Relaxed structures: PbSn4Se5

The amount of Cl in PbSn4Se5 was varied, by putting it in place of one Se atom (next to 4 Pb and 2 Sn) in cells of 20 and 10 atoms. In each cell the atoms and the lattice relaxed.

PbSn4Se5 (I4/mmm), relaxed in AM05 (VASP):
{"group": "I4/mmm", "cell": {"a": 4.231, "c": 29.932}, "sites": [["Pb", "2a", 0, 0, 0], ["Se", "2b", 0, 0, 0.5], ["Se", "4e", 0, 0, 0.102], ["Se", "4e", 0, 0, 0.3003], ["Sn", "4e", 0, 0, 0.2005], ["Sn", "4e", 0, 0, 0.3995]]}

Cl substituting for Se (next to 4 Pb and 2 Sn) in PbSn4Se5 (I4/mmm), 10% Cl, relaxed in r2SCAN (VASP):
20
Lattice="4.2998 4.2998 0 4.2984 -4.2984 0 -2.1499 -2.1499 -15.1623" pbc="T T T"
Se 2.149 -2.149 -12.059
Sn 4.299 0.001 -12.079
Se 2.15 2.15 -12.06
Sn 0 0 -11.909
Sn 2.15 2.15 -9.163
Sn 2.149 -2.149 -9.087
Se 0 0 -9.121
Se 4.299 0.001 -9.118
Sn 4.299 0.001 -6.076
Se 2.149 -2.149 -6.044
Sn 0 0 -5.999
Se 2.15 2.15 -6.041
Sn 2.15 2.15 -3.253
Sn 2.149 -2.149 -3.083
Se 0 0 -3.102
Se 4.299 0.001 -3.103
Se 2.149 -2.149 0
Pb 0 0 0
Pb 4.299 0.001 0
Cl 2.15 2.15 0

Cl substituting for Se (next to 4 Pb and 2 Sn) in PbSn4Se5 (I4/mmm), 10% Cl, relaxed in PBEsol (Quantum ESPRESSO):
20
Lattice="4.2414 4.2414 0 4.241 -4.241 0 -2.1207 -2.1207 -14.9499" pbc="T T T"
Se 2.12 -2.12 -11.898
Sn 4.241 0 -11.927
Se 2.121 2.121 -11.905
Sn 0 0 -11.772
Se 0 0 -8.966
Se 4.241 0 -8.98
Sn 2.121 2.121 -9.007
Sn 2.12 -2.12 -8.949
Se 2.12 -2.12 -5.97
Sn 4.241 0 -6.001
Se 2.121 2.121 -5.984
Sn 0 0 -5.943
Sn 2.121 2.121 -3.178
Se 4.241 0 -3.052
Sn 2.12 -2.12 -3.023
Se 0 0 -3.045
Se 2.12 -2.12 0
Pb 0 0 0
Pb 4.241 0 0
Cl 2.121 2.121 0

Cl substituting for Se (next to 4 Pb and 2 Sn) in PbSn4Se5 (I4/mmm), 10% Cl, relaxed in AM05 (VASP):
20
Lattice="4.2506 4.2506 0 4.25 -4.25 0 -2.1253 -2.1253 -14.9916" pbc="T T T"
Sn 4.25 0 -11.954
Se 2.125 -2.125 -11.926
Se 2.125 2.125 -11.934
Sn 0 0 -11.787
Sn 2.125 -2.125 -8.98
Se 0 0 -8.992
Se 4.25 0 -9.01
Sn 2.125 2.125 -9.045
Se 2.125 -2.125 -5.982
Sn 4.25 0 -6.011
Se 2.125 2.125 -6
Sn 0 0 -5.947
Sn 2.125 2.125 -3.205
Se 0 0 -3.058
Se 4.25 0 -3.065
Sn 2.125 -2.125 -3.038
Se 2.125 -2.125 0
Pb 0 0 0
Pb 4.25 0 0
Cl 2.125 2.125 0

Cl substituting for Se (next to 4 Pb and 2 Sn) in PbSn4Se5 (I4/mmm), 10% Cl, relaxed in LDA (CP2K):
20
Lattice="4.2019 4.2019 0 4.2015 -4.2015 0 -2.101 -2.101 -14.7941" pbc="T T T"
Se 2.101 -2.101 -11.79
Sn 4.202 0 -11.816
Se 2.101 2.101 -11.792
Sn 0 0 -11.671
Sn 2.101 -2.101 -8.858
Se 0 0 -8.884
Se 4.202 0 -8.884
Sn 2.101 2.101 -8.919
Se 2.101 -2.101 -5.91
Sn 0 0 -5.875
Sn 4.202 0 -5.936
Se 2.101 2.101 -5.91
Sn 2.101 2.101 -3.123
Sn 2.101 -2.101 -2.978
Se 0 0 -3.002
Se 4.202 0 -3.004
Se 2.101 -2.101 0
Pb 0 0 0
Pb 4.202 0 0
Cl 2.101 2.101 0

Cl substituting for Se (next to 4 Pb and 2 Sn) in PbSn4Se5 (I4/mmm), 20% Cl, relaxed in AM05 (VASP):
10
Lattice="0 -4.2439 0 -4.2439 0 0 2.122 -2.122 -15.1083" pbc="T T T"
Se -2.122 -2.122 -12.034
Sn 0 -4.244 -11.9
Sn -2.122 -2.122 -9.082
Se 0 -4.244 -9.045
Se -2.122 -2.122 -6.063
Sn 0 -4.244 -6.027
Sn -2.122 -2.122 -3.208
Se 0 -4.244 -3.074
Cl -2.122 -2.122 0
Pb 0 0 0
